Relaxed structures: Cs2WClBr5

In Cs2WClBr5, one Cs atom in 8 was replaced by Na, K or Rb. All runs used one cell of 36 atoms, in which the atoms and the lattice relaxed.

Cs2WClBr5 (I4mm), relaxed in r2SCAN:
{"group": "I4mm", "cell": {"a": 7.578, "c": 10.696}, "sites": [["Br", "2a", 0, 0, 0.5137], ["Br", "8c", 0.237, 0.237, 0.7501], ["Cl", "2a", 0, 0, 0.9719], ["Cs", "4b", 0, 0.5, 0.4999], ["W", "2a", 0, 0, 0.7504]]}

Cs2WClBr5 (I4mm), relaxed in PBEsol:
{"group": "I4mm", "cell": {"a": 7.415, "c": 10.531}, "sites": [["Br", "2a", 0, 0, 0.4888], ["Br", "8c", 0.2402, 0.2402, 0.2499], ["Cl", "2a", 0, 0, 0.0257], ["Cs", "4b", 0, 0.5, 0.5], ["W", "2a", 0, 0, 0.2497]]}

Cs2WClBr5 (I4mm), relaxed in r2SCAN+SOC:
{"group": "I4mm", "cell": {"a": 7.595, "c": 10.728}, "sites": [["Br", "2a", 0, 0, 0.514], ["Br", "8c", 0.2367, 0.2367, 0.7501], ["Cl", "2a", 0, 0, 0.9716], ["Cs", "4b", 0, 0.5, 0.4999], ["W", "2a", 0, 0, 0.7504]]}

Cs2WClBr5 (I4mm), relaxed in HSE06 (doubtful: it relaxed to a cell whose proportions differ from the given one's by over 8%):
{"group": "I4mm", "cell": {"a": 8.107, "c": 10.069}, "sites": [["Br", "2a", 0, 0, 0.5054], ["Br", "8c", 0.2242, 0.2242, 0.7501], ["Cl", "2a", 0, 0, 0.9792], ["Cs", "4b", 0, 0.5, 0.0002], ["W", "2a", 0, 0, 0.7509]]}

Cs2WClBr5 (I4mm), relaxed in HISS (doubtful: it relaxed to a cell whose proportions differ from the given one's by over 8%):
{"group": "I4mm", "cell": {"a": 8.006, "c": 10.019}, "sites": [["Br", "2a", 0, 0, 0.5049], ["Br", "8c", 0.2265, 0.2265, 0.7501], ["Cl", "2a", 0, 0, 0.9798], ["Cs", "4b", 0, 0.5, 0.0001], ["W", "2a", 0, 0, 0.751]]}

Na substituting for Cs in Cs2WClBr5 (I4mm), 1 in 8, relaxed in r2SCAN (doubtful: the result may have an error that comes from the set-up or the analysis):
{"group": "Fmm2", "cell": {"a": 15.079, "b": 15.092, "c": 21.368}, "sites": [["Br", "8c", 0, 0.2477, 0.4903], ["Br", "8d", 0.2445, 0, 0.2427], ["Br", "16e", 0.1178, 0.128, 0.3712], ["Br", "16e", 0.1196, 0.1322, 0.8732], ["Br", "16e", 0.1279, 0.1188, 0.1243], ["Br", "16e", 0.134, 0.1183, 0.6248], ["Cl", "8c", 0, 0.2499, 0.7616], ["Cl", "8d", 0.2479, 0, 0.0134], ["Cs", "4a", 0, 0, 0.5029], ["Cs", "4a", 0, 0, 0.7489], ["Cs", "4a", 0, 0, 0.9989], ["Cs", "8b", 0.25, 0.25, 0.248], ["Cs", "8b", 0.25, 0.25, 0.4992], ["Na", "4a", 0, 0, 0.2992], ["W", "8c", 0, 0.2498, 0.3717], ["W", "8d", 0.2447, 0, 0.1247]]}

Na substituting for Cs in Cs2WClBr5 (I4mm), 1 in 8, relaxed in PBEsol (doubtful: the result may have an error that comes from the set-up or the analysis):
{"group": "Fmm2", "cell": {"a": 14.739, "b": 14.773, "c": 21.021}, "sites": [["Br", "8c", 0, 0.2486, 0.492], ["Br", "8d", 0.2431, 0, 0.2443], ["Br", "16e", 0.1194, 0.127, 0.3714], ["Br", "16e", 0.1213, 0.1302, 0.8733], ["Br", "16e", 0.1255, 0.1206, 0.1246], ["Br", "16e", 0.1327, 0.1197, 0.6251], ["Cl", "8c", 0, 0.2499, 0.2603], ["Cl", "8d", 0.2473, 0, 0.0124], ["Cs", "4a", 0, 0, 0.5023], ["Cs", "4a", 0, 0, 0.7485], ["Cs", "4a", 0, 0, 0.9987], ["Cs", "8b", 0.25, 0.25, 0.248], ["Cs", "8b", 0.25, 0.25, 0.4997], ["Na", "4a", 0, 0, 0.2923], ["W", "8c", 0, 0.2498, 0.872], ["W", "8d", 0.244, 0, 0.125]]}

Na substituting for Cs in Cs2WClBr5 (I4mm), 1 in 8, relaxed in r2SCAN+SOC (doubtful: the result may have an error that comes from the set-up or the analysis):
{"group": "Fmm2", "cell": {"a": 15.109, "b": 15.117, "c": 21.46}, "sites": [["Br", "8c", 0, 0.2476, 0.4902], ["Br", "8d", 0.2449, 0, 0.2422], ["Br", "16e", 0.1177, 0.1281, 0.3712], ["Br", "16e", 0.1195, 0.1323, 0.8734], ["Br", "16e", 0.1288, 0.1187, 0.1238], ["Br", "16e", 0.1335, 0.1183, 0.6248], ["Cl", "8c", 0, 0.2496, 0.762], ["Cl", "8d", 0.2489, 0, 0.0135], ["Cs", "4a", 0, 0, 0.5029], ["Cs", "4a", 0, 0, 0.7488], ["Cs", "4a", 0, 0, 0.9989], ["Cs", "8b", 0.25, 0.25, 0.2479], ["Cs", "8b", 0.25, 0.25, 0.4993], ["Na", "4a", 0, 0, 0.3003], ["W", "8c", 0, 0.25, 0.3719], ["W", "8d", 0.2456, 0, 0.1245]]}

Na substituting for Cs in Cs2WClBr5 (I4mm), 1 in 8, relaxed in HSE06 (doubtful: it relaxed to a cell whose proportions differ from the given one's by over 8%):
{"group": "Fmm2", "cell": {"a": 15.986, "b": 16.274, "c": 20.236}, "sites": [["Br", "8c", 0, 0.2482, 0.7544], ["Br", "8d", 0.2408, 0, 0.0072], ["Br", "16e", 0.1128, 0.14, 0.3776], ["Br", "16e", 0.1145, 0.1368, 0.8748], ["Br", "16e", 0.13, 0.1101, 0.1316], ["Br", "16e", 0.1405, 0.1114, 0.6256], ["Cl", "8c", 0, 0.2433, 0.9903], ["Cl", "8d", 0.2499, 0, 0.7424], ["Cs", "4a", 0, 0, 0.4954], ["Cs", "4a", 0, 0, 0.75], ["Cs", "4a", 0, 0, 0.9909], ["Cs", "8b", 0.25, 0.25, 0.0003], ["Cs", "8b", 0.25, 0.25, 0.2532], ["Na", "4a", 0, 0, 0.1908], ["W", "8c", 0, 0.249, 0.8763], ["W", "8d", 0.2459, 0, 0.1295]]}

Na substituting for Cs in Cs2WClBr5 (I4mm), 1 in 8, relaxed in HISS (doubtful: it relaxed to a cell whose proportions differ from the given one's by over 8%):
{"group": "Fmm2", "cell": {"a": 15.822, "b": 16.062, "c": 20.107}, "sites": [["Br", "8c", 0, 0.2477, 0.7538], ["Br", "8d", 0.2412, 0, 0.0065], ["Br", "16e", 0.1137, 0.1385, 0.3769], ["Br", "16e", 0.1153, 0.1359, 0.8751], ["Br", "16e", 0.1296, 0.1113, 0.1315], ["Br", "16e", 0.1392, 0.1126, 0.6254], ["Cl", "8c", 0, 0.2447, 0.9906], ["Cl", "8d", 0.2492, 0, 0.7425], ["Cs", "4a", 0, 0, 0.4958], ["Cs", "4a", 0, 0, 0.7501], ["Cs", "4a", 0, 0, 0.9926], ["Cs", "8b", 0.25, 0.25, 0.0002], ["Cs", "8b", 0.25, 0.25, 0.2529], ["Na", "4a", 0, 0, 0.1947], ["W", "8c", 0, 0.2492, 0.8762], ["W", "8d", 0.2465, 0, 0.1293]]}

K substituting for Cs in Cs2WClBr5 (I4mm), 1 in 8, relaxed in r2SCAN:
{"group": "Fmm2", "cell": {"a": 15.091, "b": 15.13, "c": 21.226}, "sites": [["Br", "8c", 0, 0.2475, 0.4924], ["Br", "8d", 0.2462, 0, 0.2454], ["Br", "16e", 0.118, 0.1281, 0.3726], ["Br", "16e", 0.1187, 0.1336, 0.8739], ["Br", "16e", 0.1268, 0.1181, 0.1275], ["Br", "16e", 0.1343, 0.1182, 0.6258], ["Cl", "8c", 0, 0.2477, 0.2616], ["Cl", "8d", 0.2456, 0, 0.0148], ["Cs", "4a", 0, 0, 0.501], ["Cs", "4a", 0, 0, 0.7498], ["Cs", "4a", 0, 0, 0.999], ["Cs", "8b", 0.25, 0.25, 0.0002], ["Cs", "8b", 0.25, 0.25, 0.2499], ["K", "4a", 0, 0, 0.2505], ["W", "8c", 0, 0.247, 0.3729], ["W", "8d", 0.2455, 0, 0.1266]]}

K substituting for Cs in Cs2WClBr5 (I4mm), 1 in 8, relaxed in PBEsol:
{"group": "Fmm2", "cell": {"a": 14.77, "b": 14.807, "c": 20.928}, "sites": [["Br", "8c", 0, 0.248, 0.4937], ["Br", "8d", 0.2462, 0, 0.2464], ["Br", "16e", 0.1198, 0.1269, 0.3729], ["Br", "16e", 0.1203, 0.1317, 0.874], ["Br", "16e", 0.1256, 0.1199, 0.1273], ["Br", "16e", 0.1324, 0.1198, 0.6257], ["Cl", "8c", 0, 0.2477, 0.2607], ["Cl", "8d", 0.2461, 0, 0.0136], ["Cs", "4a", 0, 0, 0.5008], ["Cs", "4a", 0, 0, 0.7497], ["Cs", "4a", 0, 0, 0.999], ["Cs", "8b", 0.25, 0.25, 0.0001], ["Cs", "8b", 0.25, 0.25, 0.2498], ["K", "4a", 0, 0, 0.2504], ["W", "8c", 0, 0.2474, 0.3731], ["W", "8d", 0.2458, 0, 0.1265]]}

K substituting for Cs in Cs2WClBr5 (I4mm), 1 in 8, relaxed in r2SCAN+SOC:
{"group": "Fmm2", "cell": {"a": 15.121, "b": 15.159, "c": 21.298}, "sites": [["Br", "8c", 0, 0.2476, 0.4924], ["Br", "8d", 0.2465, 0, 0.2451], ["Br", "16e", 0.1179, 0.1285, 0.3726], ["Br", "16e", 0.1186, 0.1335, 0.8741], ["Br", "16e", 0.1273, 0.118, 0.1274], ["Br", "16e", 0.1341, 0.1182, 0.6257], ["Cl", "8c", 0, 0.2482, 0.2619], ["Cl", "8d", 0.246, 0, 0.0148], ["Cs", "4a", 0, 0, 0.5008], ["Cs", "4a", 0, 0, 0.7499], ["Cs", "4a", 0, 0, 0.9993], ["Cs", "8b", 0.25, 0.25, 0.0002], ["Cs", "8b", 0.25, 0.25, 0.2499], ["K", "4a", 0, 0, 0.2505], ["W", "8c", 0, 0.2474, 0.3731], ["W", "8d", 0.2461, 0, 0.1265]]}

K substituting for Cs in Cs2WClBr5 (I4mm), 1 in 8, relaxed in HSE06 (doubtful: it relaxed to a cell whose proportions differ from the given one's by over 8%):
{"group": "Fmm2", "cell": {"a": 16.178, "b": 16.194, "c": 19.874}, "sites": [["Br", "8c", 0, 0.2438, 0.4964], ["Br", "8d", 0.2467, 0, 0.7511], ["Br", "16e", 0.1108, 0.1343, 0.3691], ["Br", "16e", 0.1122, 0.1397, 0.8758], ["Br", "16e", 0.133, 0.111, 0.1313], ["Br", "16e", 0.1407, 0.1119, 0.6237], ["Cl", "8c", 0, 0.2457, 0.7567], ["Cl", "8d", 0.2413, 0, 0.0115], ["Cs", "4a", 0, 0, 0.0013], ["Cs", "4a", 0, 0, 0.4984], ["Cs", "4a", 0, 0, 0.7496], ["Cs", "8b", 0.25, 0.25, 0.2498], ["Cs", "8b", 0.25, 0.25, 0.4999], ["K", "4a", 0, 0, 0.2493], ["W", "8c", 0, 0.2476, 0.3718], ["W", "8d", 0.2462, 0, 0.1274]]}

K substituting for Cs in Cs2WClBr5 (I4mm), 1 in 8, relaxed in HISS (doubtful: it relaxed to a cell whose proportions differ from the given one's by over 8%):
{"group": "Fmm2", "cell": {"a": 15.977, "b": 15.992, "c": 19.821}, "sites": [["Br", "8c", 0, 0.2446, 0.4967], ["Br", "8d", 0.2474, 0, 0.7507], ["Br", "16e", 0.112, 0.1335, 0.3699], ["Br", "16e", 0.1133, 0.1384, 0.8756], ["Br", "16e", 0.1324, 0.1122, 0.1303], ["Br", "16e", 0.1392, 0.113, 0.624], ["Cl", "8c", 0, 0.2463, 0.7569], ["Cl", "8d", 0.2426, 0, 0.0111], ["Cs", "4a", 0, 0, 0.001], ["Cs", "4a", 0, 0, 0.4989], ["Cs", "4a", 0, 0, 0.7499], ["Cs", "8b", 0.25, 0.25, 0], ["Cs", "8b", 0.25, 0.25, 0.2499], ["K", "4a", 0, 0, 0.2496], ["W", "8c", 0, 0.2478, 0.3721], ["W", "8d", 0.2467, 0, 0.1269]]}

Rb substituting for Cs in Cs2WClBr5 (I4mm), 1 in 8, relaxed in r2SCAN:
{"group": "Fmm2", "cell": {"a": 15.112, "b": 15.137, "c": 21.286}, "sites": [["Br", "8c", 0, 0.2484, 0.4927], ["Br", "8d", 0.2474, 0, 0.2446], ["Br", "16e", 0.1183, 0.1292, 0.3736], ["Br", "16e", 0.1186, 0.1329, 0.8742], ["Br", "16e", 0.1284, 0.1183, 0.1265], ["Br", "16e", 0.1333, 0.1183, 0.6256], ["Cl", "8c", 0, 0.2481, 0.2625], ["Cl", "8d", 0.2473, 0, 0.0145], ["Cs", "4a", 0, 0, 0.5006], ["Cs", "4a", 0, 0, 0.7497], ["Cs", "4a", 0, 0, 0.9994], ["Cs", "8b", 0.25, 0.25, 0], ["Cs", "8b", 0.25, 0.25, 0.2498], ["Rb", "4a", 0, 0, 0.2504], ["W", "8c", 0, 0.2479, 0.3736], ["W", "8d", 0.2471, 0, 0.126]]}

Rb substituting for Cs in Cs2WClBr5 (I4mm), 1 in 8, relaxed in PBEsol:
{"group": "Fmm2", "cell": {"a": 14.79, "b": 14.812, "c": 20.985}, "sites": [["Br", "8c", 0, 0.2487, 0.494], ["Br", "8d", 0.2476, 0, 0.2456], ["Br", "16e", 0.12, 0.1278, 0.3738], ["Br", "16e", 0.1202, 0.1311, 0.8743], ["Br", "16e", 0.1271, 0.1201, 0.1263], ["Br", "16e", 0.1315, 0.1199, 0.6254], ["Cl", "8c", 0, 0.2482, 0.2615], ["Cl", "8d", 0.2476, 0, 0.0133], ["Cs", "4a", 0, 0, 0.5006], ["Cs", "4a", 0, 0, 0.7498], ["Cs", "4a", 0, 0, 0.9993], ["Cs", "8b", 0.25, 0.25, 0.0001], ["Cs", "8b", 0.25, 0.25, 0.2499], ["Rb", "4a", 0, 0, 0.2502], ["W", "8c", 0, 0.2481, 0.3738], ["W", "8d", 0.2473, 0, 0.1259]]}

Rb substituting for Cs in Cs2WClBr5 (I4mm), 1 in 8, relaxed in r2SCAN+SOC:
{"group": "Fmm2", "cell": {"a": 15.142, "b": 15.167, "c": 21.358}, "sites": [["Br", "8c", 0, 0.2485, 0.4926], ["Br", "8d", 0.2476, 0, 0.2443], ["Br", "16e", 0.1182, 0.1295, 0.3736], ["Br", "16e", 0.1185, 0.1329, 0.8743], ["Br", "16e", 0.1288, 0.1182, 0.1264], ["Br", "16e", 0.1332, 0.1183, 0.6255], ["Cl", "8c", 0, 0.2483, 0.2628], ["Cl", "8d", 0.2475, 0, 0.0146], ["Cs", "4a", 0, 0, 0.5005], ["Cs", "4a", 0, 0, 0.7498], ["Cs", "4a", 0, 0, 0.9995], ["Cs", "8b", 0.25, 0.25, 0.0001], ["Cs", "8b", 0.25, 0.25, 0.2499], ["Rb", "4a", 0, 0, 0.2503], ["W", "8c", 0, 0.2482, 0.3737], ["W", "8d", 0.2474, 0, 0.1259]]}

Rb substituting for Cs in Cs2WClBr5 (I4mm), 1 in 8, relaxed in HSE06 (doubtful: it relaxed to a cell whose proportions differ from the given one's by over 8%):
{"group": "Fmm2", "cell": {"a": 16.182, "b": 16.197, "c": 19.985}, "sites": [["Br", "8c", 0, 0.2465, 0.4969], ["Br", "8d", 0.2485, 0, 0.7494], ["Br", "16e", 0.1115, 0.1358, 0.3718], ["Br", "16e", 0.1122, 0.1389, 0.8753], ["Br", "16e", 0.135, 0.1116, 0.1283], ["Br", "16e", 0.1394, 0.112, 0.6244], ["Cl", "8c", 0, 0.2478, 0.7583], ["Cl", "8d", 0.2452, 0, 0.0109], ["Cs", "4a", 0, 0, 0.0006], ["Cs", "4a", 0, 0, 0.4991], ["Cs", "4a", 0, 0, 0.7498], ["Cs", "8b", 0.25, 0.25, 0.2498], ["Cs", "8b", 0.25, 0.25, 0.4999], ["Rb", "4a", 0, 0, 0.2497], ["W", "8c", 0, 0.2486, 0.373], ["W", "8d", 0.2479, 0, 0.1261]]}

Rb substituting for Cs in Cs2WClBr5 (I4mm), 1 in 8, relaxed in HISS (doubtful: it relaxed to a cell whose proportions differ from the given one's by over 8%):
{"group": "Fmm2", "cell": {"a": 15.981, "b": 15.996, "c": 19.922}, "sites": [["Br", "8c", 0, 0.2469, 0.4971], ["Br", "8d", 0.2489, 0, 0.7493], ["Br", "16e", 0.1126, 0.1348, 0.3722], ["Br", "16e", 0.1134, 0.1377, 0.8752], ["Br", "16e", 0.1342, 0.1128, 0.1279], ["Br", "16e", 0.1381, 0.1131, 0.6245], ["Cl", "8c", 0, 0.2481, 0.7583], ["Cl", "8d", 0.2457, 0, 0.0106], ["Cs", "4a", 0, 0, 0.0005], ["Cs", "4a", 0, 0, 0.4994], ["Cs", "4a", 0, 0, 0.7499], ["Cs", "8b", 0.25, 0.25, 0], ["Cs", "8b", 0.25, 0.25, 0.2499], ["Rb", "4a", 0, 0, 0.2499], ["W", "8c", 0, 0.2487, 0.3731], ["W", "8d", 0.2481, 0, 0.1258]]}
